Relaxed structures: MgTi2O4

A uniaxial stress strained MgTi2O4 along [111]. Positive strain is tensile. The atoms and the rest of the lattice relaxed, so that the only stress is the imposed one.

MgTi2O4 (Fd-3m), -2.4% uniaxial strain along [111], relaxed in r2SCAN (VASP):
{"group": "R-3m", "cell": {"a": 6.032, "c": 14.305}, "sites": [["Mg", "6c", 0, 0, 0.3773], ["O", "6c", 0, 0, 0.2418], ["O", "18h", 0.0203, 0.5102, 0.753], ["Ti", "3a", 0, 0, 0], ["Ti", "9d", 0, 0.5, 0.5]]}

MgTi2O4 (Fd-3m), -2.4% uniaxial strain along [111], relaxed in PBEsol (VASP):
{"group": "R-3m", "cell": {"a": 6.009, "c": 14.252}, "sites": [["Mg", "6c", 0, 0, 0.3773], ["O", "6c", 0, 0, 0.2416], ["O", "18h", 0.0212, 0.5106, 0.7531], ["Ti", "3a", 0, 0, 0], ["Ti", "9d", 0, 0.5, 0.5]]}

MgTi2O4 (Fd-3m), -1.2% uniaxial strain along [111], relaxed in r2SCAN (VASP):
{"group": "R-3m", "cell": {"a": 6.008, "c": 14.481}, "sites": [["Mg", "6c", 0, 0, 0.1239], ["O", "6c", 0, 0, 0.2582], ["O", "18h", 0.0209, 0.5105, 0.2529], ["Ti", "3b", 0, 0, 0.5], ["Ti", "9e", 0, 0.5, 0]]}

MgTi2O4 (Fd-3m), -1.2% uniaxial strain along [111], relaxed in PBEsol (VASP):
{"group": "R-3m", "cell": {"a": 5.985, "c": 14.427}, "sites": [["Mg", "6c", 0, 0, 0.1239], ["O", "6c", 0, 0, 0.2584], ["O", "18h", 0.0217, 0.5108, 0.2529], ["Ti", "3b", 0, 0, 0.5], ["Ti", "9e", 0, 0.5, 0]]}

MgTi2O4 (Fd-3m), +1.2% uniaxial strain along [111], relaxed in r2SCAN (VASP):
{"group": "R-3m", "cell": {"a": 5.96, "c": 14.833}, "sites": [["Mg", "6c", 0, 0, 0.126], ["O", "6c", 0, 0, 0.2579], ["O", "18h", 0.0221, 0.511, 0.2525], ["Ti", "3b", 0, 0, 0.5], ["Ti", "9e", 0, 0.5, 0]]}

MgTi2O4 (Fd-3m), +1.2% uniaxial strain along [111], relaxed in PBEsol (VASP):
{"group": "R-3m", "cell": {"a": 5.937, "c": 14.777}, "sites": [["Mg", "6c", 0, 0, 0.3739], ["O", "6c", 0, 0, 0.2417], ["O", "18h", 0.0227, 0.5114, 0.7526], ["Ti", "3a", 0, 0, 0], ["Ti", "9d", 0, 0.5, 0.5]]}

MgTi2O4 (Fd-3m), +2.4% uniaxial strain along [111], relaxed in r2SCAN (VASP):
{"group": "R-3m", "cell": {"a": 5.936, "c": 15.009}, "sites": [["Mg", "6c", 0, 0, 0.373], ["O", "6c", 0, 0, 0.2423], ["O", "18h", 0.0227, 0.5113, 0.7524], ["Ti", "3a", 0, 0, 0], ["Ti", "9d", 0, 0.5, 0.5]]}

MgTi2O4 (Fd-3m), +2.4% uniaxial strain along [111], relaxed in PBEsol (VASP):
{"group": "R-3m", "cell": {"a": 5.914, "c": 14.953}, "sites": [["Mg", "6c", 0, 0, 0.3729], ["O", "6c", 0, 0, 0.2418], ["O", "18h", 0.0232, 0.5116, 0.7525], ["Ti", "3a", 0, 0, 0], ["Ti", "9d", 0, 0.5, 0.5]]}

MgTi2O4 (Fd-3m), +2.4% uniaxial strain along [111], other dimensions held, relaxed in r2SCAN (VASP):
{"group": "R-3m", "cell": {"a": 5.984, "c": 15.009}, "sites": [["Mg", "6c", 0, 0, 0.1264], ["O", "6c", 0, 0, 0.2582], ["O", "18h", 0.0232, 0.5116, 0.2526], ["Ti", "3b", 0, 0, 0.5], ["Ti", "9e", 0, 0.5, 0]]}

MgTi2O4 (Fd-3m), +2.4% uniaxial strain along [111], other dimensions held, relaxed in PBEsol (VASP):
{"group": "R-3m", "cell": {"a": 5.961, "c": 14.953}, "sites": [["Mg", "6c", 0, 0, 0.1265], ["O", "6c", 0, 0, 0.2586], ["O", "18h", 0.0238, 0.5119, 0.2527], ["Ti", "3b", 0, 0, 0.5], ["Ti", "9e", 0, 0.5, 0]]}
